Relaxed structures: In2Al4N5As

One point defect at a time was put into In2Al4N5As: Al vacancy (site 2 of 4); In vacancy (site 1 of 2); Al interstitial. The perfect cell has 48 atoms. Its lattice was held, and the atoms relaxed.

In2Al4N5As (P3m1), relaxed in r2SCAN+D4:
{"group": "P3m1", "cell": {"a": 3.35, "c": 16.926}, "sites": [["Al", "1b", "1/3", "2/3", 0.0038], ["Al", "1b", "1/3", "2/3", 0.3227], ["Al", "1b", "1/3", "2/3", 0.6862], ["Al", "1c", "2/3", "1/3", 0.4659], ["As", "1b", "1/3", "2/3", 0.5407], ["In", "1c", "2/3", "1/3", 0.1637], ["In", "1c", "2/3", "1/3", 0.8454], ["N", "1b", "1/3", "2/3", 0.2136], ["N", "1b", "1/3", "2/3", 0.8936], ["N", "1c", "2/3", "1/3", 0.0348], ["N", "1c", "2/3", "1/3", 0.3557], ["N", "1c", "2/3", "1/3", 0.7139]]}

A neutral Al vacancy (site 2 of 4) in In2Al4N5As (P3m1), 48-atom cell, relaxed in r2SCAN:
{"group": "P3m1", "cell": {"a": 6.723, "c": 16.973}, "sites": [["Al", "1b", "1/3", "2/3", 0.313], ["Al", "1b", "1/3", "2/3", 0.676], ["Al", "1b", "1/3", "2/3", 0.9961], ["Al", "3d", 0.3191, 0.1596, 0.677], ["Al", "3d", 0.3321, 0.166, 0.9952], ["Al", "3d", 0.3336, 0.1668, 0.3152], ["Al", "3d", 0.5034, 0.0067, 0.5339], ["As", "1b", "1/3", "2/3", 0.4583], ["As", "3d", 0.2794, 0.1397, 0.4614], ["In", "1a", 0, 0, 0.1539], ["In", "1a", 0, 0, 0.8318], ["In", "3d", 0.0003, 0.5001, 0.8357], ["In", "3d", 0.5004, 0.0008, 0.1537], ["N", "1a", 0, 0, 0.2842], ["N", "1a", 0, 0, 0.6552], ["N", "1a", 0, 0, 0.9642], ["N", "1b", "1/3", "2/3", 0.1071], ["N", "1b", "1/3", "2/3", 0.7859], ["N", "3d", 0.0007, 0.5004, 0.643], ["N", "3d", 0.0009, 0.5004, 0.9657], ["N", "3d", 0.3331, 0.1665, 0.1062], ["N", "3d", 0.3379, 0.1689, 0.7877], ["N", "3d", 0.5001, 0.0002, 0.2852]]}

A neutral Al vacancy (site 2 of 4) in In2Al4N5As (P3m1), 48-atom cell, relaxed in PBEsol:
{"group": "P3m1", "cell": {"a": 6.713, "c": 16.963}, "sites": [["Al", "1b", "1/3", "2/3", 0.312], ["Al", "1b", "1/3", "2/3", 0.6759], ["Al", "1b", "1/3", "2/3", 0.9958], ["Al", "3d", 0.3195, 0.1597, 0.6769], ["Al", "3d", 0.3322, 0.1661, 0.9949], ["Al", "3d", 0.3338, 0.1669, 0.3147], ["Al", "3d", 0.5054, 0.0108, 0.5343], ["As", "1b", "1/3", "2/3", 0.4579], ["As", "3d", 0.2747, 0.1373, 0.4612], ["In", "1a", 0, 0, 0.1541], ["In", "1a", 0, 0, 0.8326], ["In", "3d", 0.0003, 0.5001, 0.836], ["In", "3d", 0.5004, 0.0009, 0.1538], ["N", "1a", 0, 0, 0.2841], ["N", "1a", 0, 0, 0.6541], ["N", "1a", 0, 0, 0.9642], ["N", "1b", "1/3", "2/3", 0.1072], ["N", "1b", "1/3", "2/3", 0.7862], ["N", "3d", 0.0001, 0.5, 0.6437], ["N", "3d", 0.0009, 0.5004, 0.9656], ["N", "3d", 0.333, 0.1665, 0.1063], ["N", "3d", 0.3373, 0.1687, 0.788], ["N", "3d", 0.5001, 0.0002, 0.285]]}

A neutral Al vacancy (site 2 of 4) in In2Al4N5As (P3m1), 48-atom cell, relaxed in r2SCAN+D4:
{"group": "P3m1", "cell": {"a": 6.7, "c": 16.926}, "sites": [["Al", "1b", "1/3", "2/3", 0.3131], ["Al", "1b", "1/3", "2/3", 0.6759], ["Al", "1b", "1/3", "2/3", 0.9961], ["Al", "3d", 0.3192, 0.1596, 0.6767], ["Al", "3d", 0.3322, 0.1661, 0.9952], ["Al", "3d", 0.3336, 0.1668, 0.3154], ["Al", "3d", 0.5036, 0.0071, 0.5339], ["As", "1b", "1/3", "2/3", 0.4581], ["As", "3d", 0.2788, 0.1394, 0.4614], ["In", "1a", 0, 0, 0.1541], ["In", "1a", 0, 0, 0.832], ["In", "3d", 0.0002, 0.5001, 0.8357], ["In", "3d", 0.5004, 0.0008, 0.154], ["N", "1a", 0, 0, 0.2844], ["N", "1a", 0, 0, 0.6545], ["N", "1a", 0, 0, 0.9642], ["N", "1b", "1/3", "2/3", 0.1071], ["N", "1b", "1/3", "2/3", 0.7858], ["N", "3d", 0.0006, 0.5003, 0.643], ["N", "3d", 0.0009, 0.5004, 0.9657], ["N", "3d", 0.3331, 0.1665, 0.1062], ["N", "3d", 0.3377, 0.1688, 0.7875], ["N", "3d", 0.5001, 0.0003, 0.2854]]}

A neutral In vacancy (site 1 of 2) in In2Al4N5As (P3m1), 48-atom cell, spin-polarized, relaxed in r2SCAN:
{"group": "P3m1", "cell": {"a": 6.723, "c": 16.973}, "sites": [["Al", "1b", "1/3", "2/3", 0.5355], ["Al", "1c", "2/3", "1/3", 0.3084], ["Al", "1c", "2/3", "1/3", 0.6797], ["Al", "1c", "2/3", "1/3", 0.9966], ["Al", "3d", 0.1667, 0.3335, 0.6795], ["Al", "3d", 0.1686, 0.3373, 0.9995], ["Al", "3d", 0.1722, 0.3444, 0.3038], ["Al", "3d", 0.3306, 0.1653, 0.5361], ["As", "1c", "2/3", "1/3", 0.4587], ["As", "3d", 0.1664, 0.3328, 0.4573], ["In", "1b", "1/3", "2/3", 0.8383], ["In", "3d", 0.3333, 0.1666, 0.8385], ["In", "3d", 0.3343, 0.1671, 0.1517], ["N", "1b", "1/3", "2/3", 0.2936], ["N", "1b", "1/3", "2/3", 0.6452], ["N", "1b", "1/3", "2/3", 0.965], ["N", "1c", "2/3", "1/3", 0.1058], ["N", "1c", "2/3", "1/3", 0.7876], ["N", "3d", 0.1658, 0.3317, 0.1077], ["N", "3d", 0.1666, 0.3332, 0.7875], ["N", "3d", 0.3336, 0.1668, 0.6456], ["N", "3d", 0.3348, 0.1674, 0.2844], ["N", "3d", 0.3348, 0.1674, 0.9653]]}

A neutral In vacancy (site 1 of 2) in In2Al4N5As (P3m1), 48-atom cell, spin-polarized, relaxed in PBEsol:
{"group": "P3m1", "cell": {"a": 6.713, "c": 16.963}, "sites": [["Al", "1a", 0, 0, 0.5363], ["Al", "1b", "1/3", "2/3", 0.3057], ["Al", "1b", "1/3", "2/3", 0.6805], ["Al", "1b", "1/3", "2/3", 0.9966], ["Al", "3d", 0.3229, 0.1615, 0.2995], ["Al", "3d", 0.3282, 0.1641, 0.0006], ["Al", "3d", 0.3333, 0.1666, 0.6803], ["Al", "3d", 0.5019, 0.0039, 0.5369], ["As", "1b", "1/3", "2/3", 0.4573], ["As", "3d", 0.3333, 0.1667, 0.4552], ["In", "1a", 0, 0, 0.8393], ["In", "3d", 0.5002, 0.0003, 0.8398], ["In", "3d", 0.5003, 0.0006, 0.15], ["N", "1a", 0, 0, 0.2924], ["N", "1a", 0, 0, 0.6463], ["N", "1a", 0, 0, 0.9655], ["N", "1b", "1/3", "2/3", 0.1062], ["N", "1b", "1/3", "2/3", 0.7889], ["N", "3d", 0.0004, 0.5002, 0.6466], ["N", "3d", 0.0011, 0.5005, 0.9664], ["N", "3d", 0.0012, 0.5006, 0.2832], ["N", "3d", 0.3277, 0.1639, 0.1095], ["N", "3d", 0.3336, 0.1668, 0.7887]]}

A neutral In vacancy (site 1 of 2) in In2Al4N5As (P3m1), 48-atom cell, spin-polarized, relaxed in r2SCAN+D4:
{"group": "P3m1", "cell": {"a": 6.7, "c": 16.926}, "sites": [["Al", "1a", 0, 0, 0.5354], ["Al", "1b", "1/3", "2/3", 0.3085], ["Al", "1b", "1/3", "2/3", 0.6796], ["Al", "1b", "1/3", "2/3", 0.9967], ["Al", "3d", 0.3224, 0.1612, 0.3036], ["Al", "3d", 0.329, 0.1645, 0.9997], ["Al", "3d", 0.3332, 0.1666, 0.6794], ["Al", "3d", 0.5015, 0.0029, 0.536], ["As", "1b", "1/3", "2/3", 0.4584], ["As", "3d", 0.3339, 0.1669, 0.4569], ["In", "1a", 0, 0, 0.8383], ["In", "3d", 0.0008, 0.5004, 0.1518], ["In", "3d", 0.5001, 0.0001, 0.8387], ["N", "1a", 0, 0, 0.2933], ["N", "1a", 0, 0, 0.6452], ["N", "1a", 0, 0, 0.965], ["N", "1b", "1/3", "2/3", 0.1059], ["N", "1b", "1/3", "2/3", 0.7876], ["N", "3d", 0.0003, 0.5002, 0.6455], ["N", "3d", 0.0013, 0.5007, 0.2845], ["N", "3d", 0.0014, 0.5007, 0.9654], ["N", "3d", 0.3332, 0.1666, 0.1081], ["N", "3d", 0.3335, 0.1667, 0.7875]]}

A neutral Al interstitial in In2Al4N5As (P3m1), 48-atom cell, relaxed in r2SCAN:
49
Lattice="6.7228 0 0 -3.3614 5.8221 0 0 0 16.973" pbc="T T T"
N -0.039 1.982 1.776
N 3.332 1.982 1.789
N -1.71 4.916 1.808
N 1.645 4.941 1.782
In -0.014 3.924 2.546
In 3.309 3.933 2.54
In 1.641 1.046 2.597
In 5.012 1.043 2.62
N -0.007 3.958 4.724
N 3.262 3.981 4.722
N 1.606 1.087 4.807
N 4.989 1.08 4.847
Al -1.742 4.947 5.133
Al 1.622 4.95 5.234
Al 3.311 2.055 5.317
Al -0.076 2.064 5.352
As -1.762 3.771 7.227
Al -0.307 5.675 7.303
As 1.817 4.758 7.774
As 0.161 1.842 7.935
As 3.103 2.072 8.01
Al 5.02 0.95 9.09
Al -0.126 3.937 9.189
Al 3.623 4.183 9.298
Al 1.636 0.516 9.38
N 5.035 0.937 10.975
N 0.035 3.833 11.052
N 3.337 3.833 11.101
N 1.702 1.004 11.166
Al 0.022 1.927 11.577
Al 3.349 1.937 11.588
Al -1.663 4.828 11.586
Al 1.68 4.818 11.579
N -0.017 1.937 13.427
N 3.376 1.941 13.441
N -1.676 4.839 13.435
N 1.673 4.853 13.426
In 1.679 0.97 14.208
In 5.04 0.965 14.24
In -0.001 3.875 14.24
In 3.358 3.884 14.232
N 1.657 1.009 16.393
N 5.018 1.011 16.401
N -0.022 3.921 16.412
N 3.337 3.923 16.411
Al -0.026 1.974 16.898
Al 3.336 1.976 16.903
Al -1.705 4.901 16.914
Al 1.655 4.907 16.904

A neutral Al interstitial in In2Al4N5As (P3m1), 48-atom cell, relaxed in PBEsol:
49
Lattice="6.7128 0 0 -3.3564 5.8135 0 0 0 16.9629" pbc="T T T"
N -0.039 1.978 1.782
N 3.328 1.978 1.792
N -1.704 4.907 1.81
N 1.643 4.932 1.787
In 3.308 3.927 2.54
In 1.64 1.041 2.597
In 5.004 1.041 2.622
In -0.013 3.917 2.551
N -0.012 3.956 4.727
N 3.262 3.979 4.718
N 1.603 1.088 4.801
N 4.978 1.081 4.842
Al -1.748 4.941 5.123
Al 1.622 4.948 5.217
Al -0.074 2.061 5.328
Al 3.304 2.061 5.297
As -1.755 3.687 7.222
Al -0.327 5.659 7.268
As 1.855 4.804 7.742
As 0.196 1.866 7.905
As 3.006 2.103 7.969
Al 4.982 0.999 9.08
Al -0.102 3.959 9.186
Al 3.627 4.156 9.303
Al 1.641 0.48 9.373
N 5.029 0.942 10.971
N 0.033 3.831 11.054
N 3.335 3.822 11.111
N 1.7 0.987 11.16
Al 0.021 1.92 11.564
Al 3.346 1.926 11.586
Al -1.661 4.812 11.602
Al 1.68 4.815 11.57
N -0.014 1.932 13.421
N 3.369 1.932 13.443
N 1.672 4.848 13.423
N -1.674 4.827 13.45
In 1.675 0.967 14.213
In 5.035 0.964 14.241
In 0.006 3.865 14.241
In 3.349 3.873 14.234
N 1.655 1.006 16.388
N 5.012 1.008 16.395
N -0.019 3.912 16.405
N 3.332 3.915 16.406
Al -0.024 1.97 16.887
Al 3.332 1.971 16.891
Al -1.7 4.89 16.9
Al 1.654 4.896 16.892

A neutral Al interstitial in In2Al4N5As (P3m1), 48-atom cell, relaxed in r2SCAN+D4:
49
Lattice="6.7001 0 0 -3.35 5.8024 0 0 0 16.9259" pbc="T T T"
N -0.04 1.977 1.773
N 3.321 1.977 1.786
N -1.704 4.903 1.805
N 1.639 4.927 1.779
In -0.015 3.913 2.543
In 3.298 3.922 2.536
In 1.635 1.046 2.595
In 4.995 1.042 2.619
N -0.009 3.951 4.714
N 3.25 3.974 4.711
N 1.598 1.091 4.798
N 4.97 1.082 4.837
Al -1.739 4.937 5.12
Al 1.615 4.939 5.222
Al -0.078 2.063 5.342
Al 3.299 2.055 5.308
As -1.754 3.748 7.204
Al -0.308 5.655 7.277
As 1.814 4.74 7.747
As 0.166 1.83 7.909
As 3.086 2.067 7.985
Al 5.001 0.945 9.061
Al -0.127 3.922 9.16
Al 3.612 4.165 9.27
Al 1.634 0.507 9.352
N 5.019 0.931 10.942
N 0.036 3.817 11.019
N 1.698 0.996 11.133
N 3.327 3.817 11.069
Al 0.022 1.917 11.54
Al 1.676 4.798 11.543
Al 3.34 1.926 11.553
Al -1.657 4.807 11.553
N -0.016 1.928 13.387
N 3.366 1.932 13.402
N -1.67 4.82 13.397
N 1.668 4.834 13.386
In 1.675 0.965 14.169
In 5.024 0.959 14.201
In 0.001 3.859 14.201
In 3.347 3.868 14.194
N 1.652 1.007 16.347
N 5.001 1.009 16.356
N -0.022 3.909 16.367
N 3.326 3.911 16.366
Al -0.026 1.969 16.851
Al 3.325 1.97 16.857
Al -1.699 4.886 16.867
Al 1.649 4.892 16.857
